Trigonal MgSc2SnO6 from first principles

The starting structure is that of ScInO3 (P6_3/mmc), with In replaced by equal parts of Mg and Sn in one ordered arrangement.

Structure relaxed by HSE06 in our DFT code. Relaxed separately: r2SCAN (our DFT code) and the machine-learned potential MACE-MPA-0.

Computing times, on virtual CPUs of a shared AMD EPYC server
Method | k-points | One run
HSE06 (our DFT code) | 9×9×2 | 38 s on 2 CPUs
r2SCAN (our DFT code) | 9×9×2 | 20 s on 1 CPU
mBEEF (VASP) | 9×9×2 | not given
r2SCAN+D3(BJ)-ATM (our DFT code) | 9×9×2 | 38 s on 1 CPU
HSEsol (our DFT code) | 7×7×2 | 37 s on 2 CPUs
MACE-MPA-0 | n/a | under 1 s on 1 CPU
One run is the wall time to compute the 10-atom cell from scratch, at fixed geometry with those k-points, plus any analysis of its bands, orbitals and charges, which differs between methods. Semilocal runs correct the energies, forces and stresses of HSEsol (our DFT code) for a coarse k-mesh, and a single run's time leaves them out.

The crystal is trigonal (P-3m1). Its primitive cell in POSCAR format:
MgSc2SnO6
1.0
3.3453 0 0
-1.6727 2.8971 0
0 0 12.7316
O Mg Sc Sn
6 1 2 1
Direct
0 0 0.7706
0 0 0.2294
0.6667 0.3333 0.0688
0.6667 0.3333 0.4172
0.3333 0.6667 0.9312
0.3333 0.6667 0.5828
0 0 0.5
0.6667 0.3333 0.27
0.3333 0.6667 0.73
0 0 0

Mg has 6 O at 2.20 Å; Sc has 4 O at 1.87 to 2.00 Å; Sn has 6 O at 2.12 Å.

Property | Method and value
Band gap (eV) | HSE06 gives 1.92, r2SCAN gives 1.17
Formation energy (eV/atom) | HSE06 gives −2.678, r2SCAN gives −2.829, MACE-MPA-0 gives −2.755
Volume per atom (Å³) | HSE06 gives 12.34, r2SCAN gives 12.32, MACE-MPA-0 gives 13.45
Bulk modulus (GPa) | MACE-MPA-0 gives 53
Harmonic-mean electron mass (m_e) | r2SCAN gives 0.590
Harmonic-mean hole mass (m_e) | r2SCAN gives 1.89

In HSE06 the gap is direct. The force field rigid-ion Morse disagrees on the bulk modulus, giving 153 GPa. PBEsol in our DFT code disagrees on the bulk modulus, giving 124 GPa.

At 0 K, PBEsol in our DFT code finds no imaginary vibration at the zone centre, though MACE-MPA-0 finds a vibration that is very soft or unstable.